Relaxed structures: Al5BN3P3

In Al5BN3P3 at 3 GPa, every P atom was replaced by As or Sb. Each began in the structure of Al5BN3P3, and the atoms and the lattice relaxed at 3 GPa within its symmetry.

Al5BN3P3 (Cm), at 3 GPa, relaxed in LAK (VASP):
{"group": "Cm", "cell": {"a": 12.413, "b": 3.389, "c": 8.209, "beta": 106.19}, "sites": [["Al", "2a", 0.0629, 0, 0.6437], ["Al", "2a", 0.0999, 0, 0.165], ["Al", "2a", 0.2026, 0.5, 0.9221], ["Al", "2a", 0.2845, 0.5, 0.6126], ["Al", "2a", 0.3833, 0, 0.2771], ["B", "2a", 0.4645, 0, 0.89], ["N", "2a", 0.081, 0.5, 0.026], ["N", "2a", 0.1472, 0.5, 0.6915], ["N", "2a", 0.4447, 0.5, 0.763], ["P", "2a", 0.254, 0, 0.4162], ["P", "2a", 0.3295, 0, 0.9879], ["P", "2a", 0.498, 0.5, 0.353]]}

Al5BN3As3 (Cm), at 3 GPa, relaxed in PBEsol (VASP):
{"group": "Cm", "cell": {"a": 15.303, "b": 2.894, "c": 8.304, "beta": 112.54}, "sites": [["Al", "2a", 0.1704, 0.5, 0.8118], ["Al", "2a", 0.2403, 0, 0.325], ["Al", "2a", 0.3153, 0, 0.0281], ["Al", "2a", 0.4092, 0.5, 0.814], ["Al", "2a", 0.4331, 0.5, 0.3497], ["As", "2a", 0.0207, 0, 0.6651], ["As", "2a", 0.1305, 0.5, 0.0822], ["As", "2a", 0.2481, 0.5, 0.5838], ["B", "2a", 0.0039, 0.5, 0.1359], ["N", "2a", 0.0081, 0, 0.2246], ["N", "2a", 0.3499, 0, 0.2757], ["N", "2a", 0.4186, 0, 0.9561]]}

Al5BN3As3 (Cm), at 3 GPa, relaxed in LDA (CP2K):
{"group": "Cm", "cell": {"a": 15.172, "b": 2.868, "c": 8.223, "beta": 112.62}, "sites": [["Al", "2a", 0.1702, 0.5, 0.8107], ["Al", "2a", 0.24, 0, 0.3244], ["Al", "2a", 0.3144, 0, 0.0266], ["Al", "2a", 0.4095, 0.5, 0.8152], ["Al", "2a", 0.4327, 0.5, 0.3487], ["As", "2a", 0.0199, 0, 0.6648], ["As", "2a", 0.1304, 0.5, 0.0815], ["As", "2a", 0.2488, 0.5, 0.5839], ["B", "2a", 0.0048, 0.5, 0.1377], ["N", "2a", 0.0092, 0, 0.227], ["N", "2a", 0.3496, 0, 0.2745], ["N", "2a", 0.4184, 0, 0.957]]}

Al5BN3Sb3 (Cm), at 3 GPa, relaxed in PBEsol (VASP):
{"group": "Cm", "cell": {"a": 13.093, "b": 2.958, "c": 10.195, "beta": 107.9}, "sites": [["Al", "2a", 0.0599, 0, 0.6517], ["Al", "2a", 0.1001, 0, 0.1044], ["Al", "2a", 0.1908, 0.5, 0.9084], ["Al", "2a", 0.3001, 0.5, 0.7034], ["Al", "2a", 0.3024, 0, 0.2386], ["B", "2a", 0.4806, 0, 0.8462], ["N", "2a", 0.0745, 0.5, 0.9752], ["N", "2a", 0.1514, 0.5, 0.7174], ["N", "2a", 0.4597, 0.5, 0.7657], ["Sb", "2a", 0.0132, 0, 0.3641], ["Sb", "2a", 0.2521, 0, 0.4698], ["Sb", "2a", 0.3672, 0, 0.0031]]}
